Relaxed structures: W4MoN5

In W4MoN5, one N atom in 20 (site 1 of 3) was replaced by B, C or O. All runs used one cell of 40 atoms, in which the atoms and the lattice relaxed.

B substituting for N (site 1 of 3) in W4MoN5 (P-6m2), 1 in 20, relaxed in r2SCAN (VASP):
{"group": "P3m1", "cell": {"a": 5.743, "c": 14.409}, "sites": [["B", "1a", 0, 0, 0.8007], ["Mo", "1c", "2/3", "1/3", 0.5007], ["Mo", "3d", 0.1759, 0.3518, 0.4999], ["N", "1a", 0, 0, 0.1995], ["N", "1a", 0, 0, 0.3947], ["N", "1a", 0, 0, 0.6047], ["N", "1a", 0, 0, 0.9995], ["N", "3d", 0, 0.5, 0.2001], ["N", "3d", 0.0035, 0.5018, 0.8003], ["N", "3d", 0.5006, 0.0013, 0.3943], ["N", "3d", 0.5024, 0.0048, 0.9991], ["N", "3d", 0.5031, 0.0063, 0.6063], ["W", "1c", "2/3", "1/3", 0.1005], ["W", "1c", "2/3", "1/3", 0.2999], ["W", "1c", "2/3", "1/3", 0.7015], ["W", "1c", "2/3", "1/3", 0.8996], ["W", "3d", 0.1667, 0.3334, 0.7001], ["W", "3d", 0.1668, 0.3336, 0.3], ["W", "3d", 0.1672, 0.3344, 0.8997], ["W", "3d", 0.1685, 0.337, 0.0997]]}

B substituting for N (site 1 of 3) in W4MoN5 (P-6m2), 1 in 20, relaxed in PBEsol (VASP):
{"group": "P3m1", "cell": {"a": 5.717, "c": 14.294}, "sites": [["B", "1a", 0, 0, 0.8], ["Mo", "1c", "2/3", "1/3", 0.5], ["Mo", "3d", 0.1692, 0.3384, 0.4998], ["N", "1a", 0, 0, 0.2001], ["N", "1a", 0, 0, 0.3974], ["N", "1a", 0, 0, 0.6029], ["N", "1a", 0, 0, 0.9993], ["N", "3d", 0.0029, 0.5015, 0.7996], ["N", "3d", 0.5, 0.0001, 0.2008], ["N", "3d", 0.5001, 0.0002, 0.3968], ["N", "3d", 0.5022, 0.0045, 0.9993], ["N", "3d", 0.5025, 0.0049, 0.6035], ["W", "1c", "2/3", "1/3", 0.1006], ["W", "1c", "2/3", "1/3", 0.301], ["W", "1c", "2/3", "1/3", 0.7], ["W", "1c", "2/3", "1/3", 0.8995], ["W", "3d", 0.1667, 0.3334, 0.3008], ["W", "3d", 0.1673, 0.3347, 0.6992], ["W", "3d", 0.1676, 0.3353, 0.8998], ["W", "3d", 0.1679, 0.3357, 0.1001]]}

C substituting for N (site 1 of 3) in W4MoN5 (P-6m2), 1 in 20, relaxed in r2SCAN (VASP):
{"group": "P3m1", "cell": {"a": 5.731, "c": 14.428}, "sites": [["C", "1a", 0, 0, 0.8004], ["Mo", "1c", "2/3", "1/3", 0.5011], ["Mo", "3d", 0.1761, 0.3522, 0.5002], ["N", "1a", 0, 0, 0.2003], ["N", "1a", 0, 0, 0.395], ["N", "1a", 0, 0, 0.6049], ["N", "1a", 0, 0, 0.9999], ["N", "3d", 0.0001, 0.5001, 0.2001], ["N", "3d", 0.0018, 0.5009, 0.8], ["N", "3d", 0.5008, 0.0016, 0.3941], ["N", "3d", 0.5012, 0.0024, 0.9988], ["N", "3d", 0.502, 0.004, 0.6068], ["W", "1c", "2/3", "1/3", 0.1], ["W", "1c", "2/3", "1/3", 0.2996], ["W", "1c", "2/3", "1/3", 0.7015], ["W", "1c", "2/3", "1/3", 0.8997], ["W", "3d", 0.1656, 0.3313, 0.7007], ["W", "3d", 0.1657, 0.3314, 0.8992], ["W", "3d", 0.1667, 0.3335, 0.3], ["W", "3d", 0.1678, 0.3356, 0.0994]]}

C substituting for N (site 1 of 3) in W4MoN5 (P-6m2), 1 in 20, relaxed in PBEsol (VASP):
{"group": "P3m1", "cell": {"a": 5.704, "c": 14.315}, "sites": [["C", "1a", 0, 0, 0.7996], ["Mo", "1c", "2/3", "1/3", 0.5004], ["Mo", "3d", 0.1681, 0.3361, 0.5], ["N", "1a", 0, 0, 0.2006], ["N", "1a", 0, 0, 0.3974], ["N", "1a", 0, 0, 0.6029], ["N", "1a", 0, 0, 0.9996], ["N", "3d", 0.0012, 0.5006, 0.7994], ["N", "3d", 0.5, 0.0001, 0.2009], ["N", "3d", 0.5001, 0.0002, 0.3971], ["N", "3d", 0.501, 0.002, 0.9992], ["N", "3d", 0.5012, 0.0024, 0.6038], ["W", "1c", "2/3", "1/3", 0.1], ["W", "1c", "2/3", "1/3", 0.3009], ["W", "1c", "2/3", "1/3", 0.6998], ["W", "1c", "2/3", "1/3", 0.8996], ["W", "3d", 0.1659, 0.3319, 0.899], ["W", "3d", 0.166, 0.3321, 0.6997], ["W", "3d", 0.1666, 0.3333, 0.3008], ["W", "3d", 0.1672, 0.3343, 0.0998]]}

O substituting for N (site 1 of 3) in W4MoN5 (P-6m2), 1 in 20, relaxed in r2SCAN (VASP):
{"group": "P3m1", "cell": {"a": 5.712, "c": 14.641}, "sites": [["Mo", "1c", "2/3", "1/3", 0.4923], ["Mo", "3d", 0.1777, 0.3555, 0.5001], ["N", "1a", 0, 0, 0.1998], ["N", "1a", 0, 0, 0.3918], ["N", "1a", 0, 0, 0.5997], ["N", "1a", 0, 0, 0], ["N", "3d", 0.0006, 0.5003, 0.2022], ["N", "3d", 0.002, 0.501, 0.8007], ["N", "3d", 0.5005, 0.0011, 0.6056], ["N", "3d", 0.5006, 0.0012, 0.3933], ["N", "3d", 0.5008, 0.0017, 0.0068], ["O", "1a", 0, 0, 0.7748], ["W", "1c", "2/3", "1/3", 0.1006], ["W", "1c", "2/3", "1/3", 0.2977], ["W", "1c", "2/3", "1/3", 0.6984], ["W", "1c", "2/3", "1/3", 0.8952], ["W", "3d", 0.167, 0.334, 0.3006], ["W", "3d", 0.1694, 0.3389, 0.1028], ["W", "3d", 0.1711, 0.3423, 0.9073], ["W", "3d", 0.1721, 0.3443, 0.6972]]}

O substituting for N (site 1 of 3) in W4MoN5 (P-6m2), 1 in 20, relaxed in PBEsol (VASP):
{"group": "P3m1", "cell": {"a": 5.69, "c": 14.482}, "sites": [["Mo", "1c", "2/3", "1/3", 0.4952], ["Mo", "3d", 0.1705, 0.341, 0.4994], ["N", "1a", 0, 0, 0.2003], ["N", "1a", 0, 0, 0.3947], ["N", "1a", 0, 0, 0.5971], ["N", "1a", 0, 0, 0.9984], ["N", "3d", 0.0011, 0.5005, 0.2024], ["N", "3d", 0.0019, 0.501, 0.8012], ["N", "3d", 0.5002, 0.0004, 0.6025], ["N", "3d", 0.5003, 0.0006, 0.3966], ["N", "3d", 0.5011, 0.0022, 0.0058], ["O", "1a", 0, 0, 0.7757], ["W", "1c", "2/3", "1/3", 0.1015], ["W", "1c", "2/3", "1/3", 0.2998], ["W", "1c", "2/3", "1/3", 0.6977], ["W", "1c", "2/3", "1/3", 0.8973], ["W", "3d", 0.167, 0.334, 0.3014], ["W", "3d", 0.1681, 0.3361, 0.1025], ["W", "3d", 0.1714, 0.3428, 0.9061], ["W", "3d", 0.1725, 0.3451, 0.6965]]}
